Relaxed structures: LaIrSi3

One point defect at a time was put into LaIrSi3: La vacancy; La interstitial. The perfect cell has 25 atoms. Its lattice was held, and the atoms relaxed.

A neutral La vacancy in LaIrSi3 (I4mm), 25-atom cell, relaxed in PBEsol (VASP):
{"group": "I4", "cell": {"a": 9.518, "c": 9.817}, "sites": [["Ir", "2a", 0, 0, 0.8503], ["Ir", "8c", 0.1023, 0.6965, 0.354], ["La", "8c", 0.1005, 0.6998, 0.6992], ["Si", "2a", 0, 0, 0.6093], ["Si", "4b", 0, 0.5, 0.4642], ["Si", "8c", 0.0976, 0.1966, 0.4548], ["Si", "8c", 0.0979, 0.7095, 0.1153], ["Si", "8c", 0.0981, 0.1969, 0.9668]]}

A neutral La interstitial in LaIrSi3 (I4mm), 25-atom cell, relaxed in PBEsol (VASP):
26
Lattice="2.1282 -6.3846 -4.9083 -2.1282 6.3846 -4.9083 6.3846 2.1282 4.9083" pbc="T T T"
Si 2.108 -0.003 -7.576
Si -0.031 2.114 -7.643
La 2.125 2.128 -5.159
La 2.602 -2.202 -5.123
Si 3.912 0.1 -4.259
Si 0.337 4.155 -4.26
Si -0.028 0.165 -4.104
La 6.381 0 -3.357
Si 1.962 -0.024 -2.801
Si 4.268 2.017 -2.752
Si -0.02 2.239 -2.752
Si 2.286 4.281 -2.8
Si 4.269 -2.125 -2.667
Ir 2.084 -2.144 -1.685
Ir 2.124 2.128 -1.7
Ir 2.164 6.4 -1.685
Ir 6.382 -2.132 -1.567
Ir 6.38 2.132 -1.567
Si 6.38 0 -0.385
La 0.004 0.22 -0.312
La 4.244 4.037 -0.311
La 3.774 0.074 -0.215
Si 6.405 -2.293 0.804
Si 2.124 2.128 0.858
Si 6.381 0 2.083
Si 4.28 2.142 2.173
